Relaxed structures: Hf2VN3

The V and Hf atoms of Hf2VN3 were arranged in different patterns on the sites that they share. All patterns used one cell of 12 atoms with 6 of these sites, and the atoms and the lattice relaxed.

Hf2VN3 (C2/m), relaxed in PBEsol (VASP):
{"group": "C2/m", "cell": {"a": 5.405, "b": 3.116, "c": 7.421, "beta": 90.03}, "sites": [["Hf", "4i", 0.1669, 0, 0.3192], ["N", "2d", 0, 0.5, 0.5], ["N", "4i", 0.1667, 0, 0.8471], ["V", "2b", 0, 0.5, 0]]}
